Relaxed structures: Hf4TiN5

One point defect at a time was put into Hf4TiN5: N vacancy (site 2 of 3); Hf vacancy (site 2 of 2). The perfect cell has 30 atoms. Its lattice was held, and the atoms relaxed.

Hf4TiN5 (R-3m), relaxed in PBE (VASP):
{"group": "R-3m", "cell": {"a": 3.179, "c": 38.666}, "sites": [["Hf", "6c", 0, 0, 0.1026], ["Hf", "6c", 0, 0, 0.2995], ["N", "3a", 0, 0, 0], ["N", "6c", 0, 0, 0.198], ["N", "6c", 0, 0, 0.4017], ["Ti", "3b", 0, 0, 0.5]]}

A neutral N vacancy (site 2 of 3) in Hf4TiN5 (R-3m), 30-atom cell, relaxed in PBE (VASP):
29
Lattice="0 5.5068 0 4.7691 2.7534 0 -1.5897 -0.9178 -12.8887" pbc="T T T"
N 0.001 1.836 -12.88
N 1.588 4.59 -12.878
N 3.179 7.341 -12.878
Hf 0.001 0.001 -11.583
Hf 1.587 2.752 -11.582
Hf 3.181 5.507 -11.583
N 1.589 0.925 -10.251
N 0.006 3.667 -10.251
N 3.174 3.668 -10.247
Hf 0 1.836 -8.921
Hf 1.587 4.596 -8.921
Hf 3.184 7.337 -8.921
N 1.594 2.756 -7.657
N -0.005 0.004 -7.65
N 3.181 5.501 -7.65
Ti -0.003 3.67 -6.434
Ti 3.186 3.675 -6.429
Ti 1.588 6.422 -6.434
N -0.001 1.835 -5.238
N 3.179 1.836 -5.241
N 1.59 4.589 -5.241
Hf 1.546 2.728 -3.974
Hf 0.044 5.482 -3.971
Hf 3.18 5.557 -3.971
N 0 3.672 -2.644
N 1.59 6.424 -2.644
Hf 0.031 1.853 -1.315
Hf 1.558 4.605 -1.316
Hf 3.178 7.307 -1.316

A neutral Hf vacancy (site 2 of 2) in Hf4TiN5 (R-3m), 30-atom cell, relaxed in PBE (VASP):
29
Lattice="0 5.5068 0 4.7691 2.7534 0 -1.5897 -0.9178 -12.8887" pbc="T T T"
Hf 1.59 2.769 -11.587
Hf 0.013 5.499 -11.587
Hf 3.169 5.501 -11.605
N 1.584 0.92 -10.245
N 0.007 3.676 -10.243
N 3.178 3.665 -10.245
Hf -0.014 1.845 -8.907
Hf 1.602 4.596 -8.888
Hf 3.18 7.326 -8.907
N -0.002 0 -7.663
N 1.589 2.752 -7.663
N 3.181 5.508 -7.659
Ti -0.125 3.599 -6.382
Ti 3.177 3.808 -6.39
Ti 1.707 6.354 -6.39
N 0.056 1.804 -5.253
N 3.179 1.9 -5.253
N 1.529 4.554 -5.256
Hf -0.001 0.002 -4.007
Hf 1.591 2.752 -4.007
N 1.518 0.959 -2.583
N 3.179 3.588 -2.583
N 0.074 3.714 -2.579
Hf -0.043 1.864 -1.353
Hf 1.637 4.617 -1.36
Hf 3.183 7.291 -1.353
N 0.002 0.004 -0.032
N 1.594 2.753 -0.032
N 3.176 5.505 -0.011
